Relaxed structures: ZrPd2Cu

In ZrPd2Cu, every Pd atom was replaced by Ni, Rh or Pt. Each began in the structure of ZrPd2Cu, and the atoms and the lattice relaxed within its symmetry.

ZrPd2Cu (I4/mmm), relaxed in MS0 (VASP):
{"group": "I4/mmm", "cell": {"a": 3.955, "c": 7.81}, "sites": [["Cu", "2b", 0, 0, 0.5], ["Pd", "4d", 0, 0.5, 0.25], ["Zr", "2a", 0, 0, 0]]}

ZrNi2Cu (I4/mmm), relaxed in PBEsol (GPAW):
{"group": "I4/mmm", "cell": {"a": 3.787, "c": 7.291}, "sites": [["Cu", "2b", 0, 0, 0.5], ["Ni", "4d", 0, 0.5, 0.25], ["Zr", "2a", 0, 0, 0]]}

ZrNi2Cu (I4/mmm), relaxed in MS0 (VASP):
{"group": "I4/mmm", "cell": {"a": 3.794, "c": 7.283}, "sites": [["Cu", "2b", 0, 0, 0.5], ["Ni", "4d", 0, 0.5, 0.25], ["Zr", "2a", 0, 0, 0]]}

ZrRh2Cu (started in I4/mmm), relaxed in PBEsol (GPAW):
{"group": "Fm-3m", "cell": {"a": 6.192}, "sites": [["Cu", "4b", 0, 0, 0.5], ["Rh", "8c", 0.25, 0.25, 0.25], ["Zr", "4a", 0, 0, 0]]}

ZrRh2Cu (started in I4/mmm), relaxed in MS0 (VASP):
{"group": "Fm-3m", "cell": {"a": 6.201}, "sites": [["Cu", "4b", 0, 0, 0.5], ["Rh", "8c", 0.25, 0.25, 0.25], ["Zr", "4a", 0, 0, 0]]}

ZrPt2Cu (I4/mmm), relaxed in PBEsol (GPAW):
{"group": "I4/mmm", "cell": {"a": 3.97, "c": 7.806}, "sites": [["Cu", "2b", 0, 0, 0.5], ["Pt", "4d", 0, 0.5, 0.25], ["Zr", "2a", 0, 0, 0]]}

ZrPt2Cu (I4/mmm), relaxed in MS0 (VASP):
{"group": "I4/mmm", "cell": {"a": 3.959, "c": 7.811}, "sites": [["Cu", "2b", 0, 0, 0.5], ["Pt", "4d", 0, 0.5, 0.25], ["Zr", "2a", 0, 0, 0]]}

ZrNi2Cu (I4/mmm), held on the lattice of ZrPd2Cu, spin-polarized, relaxed in r2SCAN (VASP):
{"group": "I4/mmm", "cell": {"a": 3.982, "c": 7.834}, "sites": [["Cu", "2b", 0, 0, 0.5], ["Ni", "4d", 0, 0.5, 0.25], ["Zr", "2a", 0, 0, 0]]}

ZrNi2Cu (I4/mmm), held on the lattice of ZrPd2Cu, spin-polarized, relaxed in PBEsol (GPAW):
{"group": "I4/mmm", "cell": {"a": 3.948, "c": 7.797}, "sites": [["Cu", "2b", 0, 0, 0.5], ["Ni", "4d", 0, 0.5, 0.25], ["Zr", "2a", 0, 0, 0]]}

ZrNi2Cu (I4/mmm), held on the lattice of ZrPd2Cu, spin-polarized, relaxed in MS0 (VASP):
{"group": "I4/mmm", "cell": {"a": 3.955, "c": 7.81}, "sites": [["Cu", "2b", 0, 0, 0.5], ["Ni", "4d", 0, 0.5, 0.25], ["Zr", "2a", 0, 0, 0]]}
